Relaxed structures: K2S

In K2S, every S atom was replaced by O or Se. Each began in the structure of K2S, and the atoms and the lattice relaxed within its symmetry.

K2S (Fm-3m), relaxed in LDA (VASP):
{"group": "Fm-3m", "cell": {"a": 7.2}, "sites": [["K", "8c", 0.25, 0.25, 0.25], ["S", "4a", 0, 0, 0]]}

K2O (Fm-3m), relaxed in LDA (VASP):
{"group": "Fm-3m", "cell": {"a": 6.2}, "sites": [["K", "8c", 0.25, 0.25, 0.25], ["O", "4a", 0, 0, 0]]}

K2Se (Fm-3m), relaxed in LDA (VASP):
{"group": "Fm-3m", "cell": {"a": 7.467}, "sites": [["K", "8c", 0.25, 0.25, 0.25], ["Se", "4a", 0, 0, 0]]}

K2Se (Fm-3m), held on the lattice of K2S, relaxed in LDA (VASP):
{"group": "Fm-3m", "cell": {"a": 7.2}, "sites": [["K", "8c", 0.25, 0.25, 0.25], ["Se", "4a", 0, 0, 0]]}
